Relaxed structures: SiC

Biaxial strain was applied to SiC in the (001) plane. Positive strain is tensile. The atoms and the rest of the lattice relaxed, so that the only stress is the imposed one.

SiC (F-43m), -0.5% biaxial strain in the (001) plane, relaxed in PBE (VASP):
{"group": "I-4m2", "cell": {"a": 3.081, "c": 4.394}, "sites": [["C", "2a", 0, 0, 0], ["Si", "2d", 0, 0.5, 0.75]]}

SiC (F-43m), +0.5% biaxial strain in the (001) plane, relaxed in PBE (VASP):
{"group": "I-4m2", "cell": {"a": 3.112, "c": 4.365}, "sites": [["C", "2a", 0, 0, 0], ["Si", "2c", 0, 0.5, 0.25]]}

SiC (F-43m), +1% biaxial strain in the (001) plane, relaxed in PBE (VASP):
{"group": "I-4m2", "cell": {"a": 3.128, "c": 4.35}, "sites": [["C", "2a", 0, 0, 0], ["Si", "2d", 0, 0.5, 0.75]]}

SiC (F-43m), +1% biaxial strain in the (001) plane, other dimensions held, relaxed in PBE (VASP):
{"group": "I-4m2", "cell": {"a": 3.128, "c": 4.379}, "sites": [["C", "2a", 0, 0, 0], ["Si", "2d", 0, 0.5, 0.75]]}
